Relaxed structures: Na2LiCoH6

In Na2LiCoH6, every Co atom was replaced by V, Fe or Ni. Each began in the structure of Na2LiCoH6, and the atoms and the lattice relaxed within its symmetry.

Na2LiCoH6 (Fm-3m), relaxed in PBEsol (VASP):
{"group": "Fm-3m", "cell": {"a": 6.975}, "sites": [["Co", "4b", 0, 0, 0.5], ["H", "24e", 0, 0, 0.2791], ["Li", "4a", 0, 0, 0], ["Na", "8c", 0.25, 0.25, 0.25]]}

Na2LiCoH6 (Fm-3m), relaxed in LDA (GPAW):
{"group": "Fm-3m", "cell": {"a": 6.881}, "sites": [["Co", "4b", 0, 0, 0.5], ["H", "24e", 0, 0, 0.2776], ["Li", "4a", 0, 0, 0], ["Na", "8c", 0.25, 0.25, 0.25]]}

Na2LiCoH6 (Fm-3m), relaxed in r2SCAN (GPAW):
{"group": "Fm-3m", "cell": {"a": 7.004}, "sites": [["Co", "4b", 0, 0, 0.5], ["H", "24e", 0, 0, 0.2793], ["Li", "4a", 0, 0, 0], ["Na", "8c", 0.25, 0.25, 0.25]]}

Na2LiVH6 (Fm-3m), spin-polarized, relaxed in r2SCAN (GPAW):
{"group": "Fm-3m", "cell": {"a": 7.437}, "sites": [["H", "24e", 0, 0, 0.2617], ["Li", "4a", 0, 0, 0], ["Na", "8c", 0.25, 0.25, 0.25], ["V", "4b", 0, 0, 0.5]]}

Na2LiFeH6 (Fm-3m), spin-polarized, relaxed in r2SCAN (GPAW):
{"group": "Fm-3m", "cell": {"a": 7.084}, "sites": [["Fe", "4b", 0, 0, 0.5], ["H", "24e", 0, 0, 0.2754], ["Li", "4a", 0, 0, 0], ["Na", "8c", 0.25, 0.25, 0.25]]}

Na2LiNiH6 (Fm-3m), relaxed in LDA (GPAW):
{"group": "Fm-3m", "cell": {"a": 6.947}, "sites": [["H", "24e", 0, 0, 0.2761], ["Li", "4a", 0, 0, 0], ["Na", "8c", 0.25, 0.25, 0.25], ["Ni", "4b", 0, 0, 0.5]]}

Na2LiNiH6 (Fm-3m), relaxed in r2SCAN (GPAW):
{"group": "Fm-3m", "cell": {"a": 7.075}, "sites": [["H", "24e", 0, 0, 0.2782], ["Li", "4a", 0, 0, 0], ["Na", "8c", 0.25, 0.25, 0.25], ["Ni", "4b", 0, 0, 0.5]]}
